Relaxed structures: TaWSe3Te

Shear strain was applied to TaWSe3Te between [0001] and [1-100]. The strain is the decrease of the right angle between them, in hundredths of a radian. Indices refer to the conventional cell of the ordered crystal (P3m1). Only the atoms relaxed in the strained cells.

TaWSe3Te (P3m1), +1.5% shear strain between [0001] and [1-100], relaxed in r2SCAN+D3(BJ) (our DFT code):
{"group": "Cm", "cell": {"a": 5.935, "b": 3.427, "c": 13.286, "beta": 90.86}, "sites": [["Se", "2a", 0.3319, 0, 0.6339], ["Se", "2a", 0.3398, 0, 0.8777], ["Se", "2a", 0.4934, 0.5, 0.1139], ["Ta", "2a", 0.3305, 0, 0.2365], ["Te", "2a", 0.0018, 0, 0.3821], ["W", "2a", 0.0025, 0, 0.7559]]}

TaWSe3Te (P3m1), +1.5% shear strain between [0001] and [1-100], relaxed in rVV10 (our DFT code):
{"group": "Cm", "cell": {"a": 6.029, "b": 3.481, "c": 13.401, "beta": 90.86}, "sites": [["Se", "2a", 0.3323, 0, 0.6324], ["Se", "2a", 0.3402, 0, 0.8789], ["Se", "2a", 0.493, 0.5, 0.1127], ["Ta", "2a", 0.3302, 0, 0.2367], ["Te", "2a", 0.0014, 0, 0.3837], ["W", "2a", 0.0029, 0, 0.7557]]}

TaWSe3Te (P3m1), +1.5% shear strain between [0001] and [1-100], relaxed in LDA (VASP):
{"group": "Cm", "cell": {"a": 5.839, "b": 3.371, "c": 13.02, "beta": 90.86}, "sites": [["Se", "2a", 0.3326, 0, 0.6308], ["Se", "2a", 0.3406, 0, 0.8807], ["Se", "2a", 0.4927, 0.5, 0.1101], ["Ta", "2a", 0.3298, 0, 0.2362], ["Te", "2a", 0.0012, 0, 0.3862], ["W", "2a", 0.0032, 0, 0.7559]]}

TaWSe3Te (P3m1), +1.5% shear strain between [0001] and [1-100], relaxed in HSE06+D3(BJ) (our DFT code):
{"group": "Cm", "cell": {"a": 5.817, "b": 3.358, "c": 12.737, "beta": 90.86}, "sites": [["Se", "2a", 0.3322, 0, 0.6273], ["Se", "2a", 0.34, 0, 0.8824], ["Se", "2a", 0.4937, 0.5, 0.1084], ["Ta", "2a", 0.3302, 0, 0.2376], ["Te", "2a", 0.0014, 0, 0.3895], ["W", "2a", 0.0027, 0, 0.7549]]}

TaWSe3Te (P3m1), +3% shear strain between [0001] and [1-100], relaxed in r2SCAN+D3(BJ) (our DFT code):
{"group": "Cm", "cell": {"a": 5.936, "b": 3.427, "c": 13.288, "beta": 91.72}, "sites": [["Se", "2a", 0.3323, 0, 0.6338], ["Se", "2a", 0.3481, 0, 0.8776], ["Se", "2a", 0.4849, 0.5, 0.114], ["Ta", "2a", 0.3259, 0, 0.2366], ["Te", "2a", 0.0019, 0, 0.3822], ["W", "2a", 0.0069, 0, 0.7558]]}

TaWSe3Te (P3m1), +3% shear strain between [0001] and [1-100], relaxed in rVV10 (our DFT code):
{"group": "Cm", "cell": {"a": 6.029, "b": 3.481, "c": 13.402, "beta": 91.72}, "sites": [["Se", "2a", 0.3327, 0, 0.6323], ["Se", "2a", 0.3487, 0, 0.8789], ["Se", "2a", 0.4844, 0.5, 0.1127], ["Ta", "2a", 0.3255, 0, 0.2367], ["Te", "2a", 0.0014, 0, 0.3837], ["W", "2a", 0.0073, 0, 0.7557]]}

TaWSe3Te (P3m1), +3% shear strain between [0001] and [1-100], relaxed in LDA (VASP):
{"group": "Cm", "cell": {"a": 5.84, "b": 3.371, "c": 13.021, "beta": 91.72}, "sites": [["Se", "2a", 0.3334, 0, 0.6308], ["Se", "2a", 0.3495, 0, 0.8808], ["Se", "2a", 0.4835, 0.5, 0.1101], ["Ta", "2a", 0.3247, 0, 0.2361], ["Te", "2a", 0.0008, 0, 0.3862], ["W", "2a", 0.0081, 0, 0.756]]}

TaWSe3Te (P3m1), +3% shear strain between [0001] and [1-100], relaxed in HSE06+D3(BJ) (our DFT code):
{"group": "Cm", "cell": {"a": 5.817, "b": 3.358, "c": 12.738, "beta": 91.72}, "sites": [["Se", "2a", 0.3325, 0, 0.6271], ["Se", "2a", 0.3483, 0, 0.8822], ["Se", "2a", 0.4854, 0.5, 0.1085], ["Ta", "2a", 0.3255, 0, 0.2377], ["Te", "2a", 0.0013, 0, 0.3896], ["W", "2a", 0.007, 0, 0.7548]]}

TaWSe3Te (P3m1), +4.5% shear strain between [0001] and [1-100], relaxed in r2SCAN+D3(BJ) (our DFT code):
{"group": "Cm", "cell": {"a": 5.937, "b": 3.427, "c": 13.289, "beta": 92.58}, "sites": [["Se", "2a", 0.3368, 0, 0.6332], ["Se", "2a", 0.3608, 0, 0.8771], ["Se", "2a", 0.4719, 0.5, 0.1145], ["Ta", "2a", 0.3171, 0, 0.2371], ["Te", "2a", 0.498, 0.5, 0.3828], ["W", "2a", 0.0154, 0, 0.7553]]}

TaWSe3Te (P3m1), +4.5% shear strain between [0001] and [1-100], relaxed in rVV10 (our DFT code):
{"group": "Cm", "cell": {"a": 6.03, "b": 3.481, "c": 13.404, "beta": 92.58}, "sites": [["Se", "2a", 0.3384, 0, 0.6319], ["Se", "2a", 0.3626, 0, 0.8785], ["Se", "2a", 0.4701, 0.5, 0.1131], ["Ta", "2a", 0.3154, 0, 0.2371], ["Te", "2a", 0.4964, 0.5, 0.3841], ["W", "2a", 0.0171, 0, 0.7553]]}

TaWSe3Te (P3m1), +4.5% shear strain between [0001] and [1-100], relaxed in LDA (VASP):
{"group": "Cm", "cell": {"a": 5.84, "b": 3.371, "c": 13.023, "beta": 92.58}, "sites": [["Se", "2a", 0.338, 0, 0.6302], ["Se", "2a", 0.3625, 0, 0.8802], ["Se", "2a", 0.4701, 0.5, 0.1106], ["Ta", "2a", 0.3157, 0, 0.2367], ["Te", "2a", 0.4969, 0.5, 0.3868], ["W", "2a", 0.0168, 0, 0.7555]]}

TaWSe3Te (P3m1), +4.5% shear strain between [0001] and [1-100], relaxed in HSE06+D3(BJ) (our DFT code):
{"group": "Cm", "cell": {"a": 5.818, "b": 3.358, "c": 12.74, "beta": 92.58}, "sites": [["Se", "2a", 0.335, 0, 0.6266], ["Se", "2a", 0.359, 0, 0.8817], ["Se", "2a", 0.4743, 0.5, 0.1091], ["Ta", "2a", 0.3187, 0, 0.2382], ["Te", "2a", 0.4994, 0.5, 0.39], ["W", "2a", 0.0136, 0, 0.7543]]}
